Relaxed structures: ZrSnS2Se2

A uniaxial stress strained ZrSnS2Se2 along [1-100]. Positive strain is tensile. The atoms and the rest of the lattice relaxed, so that the only stress is the imposed one.

ZrSnS2Se2 (P3m1), relaxed in PBE+D3(BJ) (VASP):
{"group": "P3m1", "cell": {"a": 3.719, "c": 11.802}, "sites": [["S", "1c", "2/3", "1/3", 0.1234], ["S", "1c", "2/3", "1/3", 0.6304], ["Se", "1a", 0, 0, 0.3683], ["Se", "1a", 0, 0, 0.8668], ["Sn", "1b", "1/3", "2/3", 0.5059], ["Zr", "1b", "1/3", "2/3", 0.0052]]}

ZrSnS2Se2 (P3m1), -2% uniaxial strain along [1-100], relaxed in PBE+D3(BJ) (VASP):
{"group": "Cm", "cell": {"a": 6.312, "b": 3.737, "c": 11.855, "beta": 90.37}, "sites": [["S", "2a", 0.166, 0.5, 0.3695], ["S", "2a", 0.1677, 0.5, 0.8759], ["Se", "2a", 0, 0, 0.1335], ["Se", "2a", 0, 0, 0.6321], ["Sn", "2a", 0.3334, 0, 0.4943], ["Zr", "2a", 0.3328, 0, 0.9947]]}

ZrSnS2Se2 (P3m1), -1% uniaxial strain along [1-100], relaxed in PBE+D3(BJ) (VASP):
{"group": "Cm", "cell": {"a": 6.376, "b": 3.727, "c": 11.829, "beta": 90.16}, "sites": [["S", "2a", 0.1664, 0.5, 0.3695], ["S", "2a", 0.1673, 0.5, 0.8762], ["Se", "2a", 0.4999, 0.5, 0.1334], ["Se", "2a", 0.5, 0.5, 0.6319], ["Sn", "2a", 0.3333, 0, 0.4942], ["Zr", "2a", 0.3331, 0, 0.9947]]}

ZrSnS2Se2 (P3m1), +1% uniaxial strain along [1-100], relaxed in PBE+D3(BJ) (VASP):
{"group": "Cm", "cell": {"a": 6.505, "b": 3.711, "c": 11.773, "beta": 90.13}, "sites": [["S", "2a", 0.333, 0, 0.3696], ["S", "2a", 0.3339, 0, 0.877], ["Se", "2a", 0.4998, 0.5, 0.1331], ["Se", "2a", 0.5, 0.5, 0.6316], ["Sn", "2a", 0.1667, 0.5, 0.4941], ["Zr", "2a", 0.1665, 0.5, 0.9948]]}

ZrSnS2Se2 (P3m1), +2% uniaxial strain along [1-100], relaxed in PBE+D3(BJ) (VASP):
{"group": "Cm", "cell": {"a": 6.57, "b": 3.704, "c": 11.742, "beta": 90.23}, "sites": [["S", "2a", 0.3328, 0, 0.3696], ["S", "2a", 0.3344, 0, 0.8774], ["Se", "2a", 0.0001, 0, 0.6314], ["Se", "2a", 0.4995, 0.5, 0.1329], ["Sn", "2a", 0.1669, 0.5, 0.494], ["Zr", "2a", 0.1663, 0.5, 0.9948]]}

ZrSnS2Se2 (P3m1), +2% uniaxial strain along [1-100], other dimensions held, relaxed in PBE+D3(BJ) (VASP):
{"group": "Cm", "cell": {"a": 6.57, "b": 3.719, "c": 11.803, "beta": 90.0}, "sites": [["S", "2a", 0.3332, 0, 0.3703], ["S", "2a", 0.3352, 0, 0.8782], ["Se", "2a", 0.4991, 0.5, 0.1321], ["Se", "2a", 0.4992, 0.5, 0.6306], ["Sn", "2a", 0.1667, 0.5, 0.4939], ["Zr", "2a", 0.1666, 0.5, 0.9948]]}
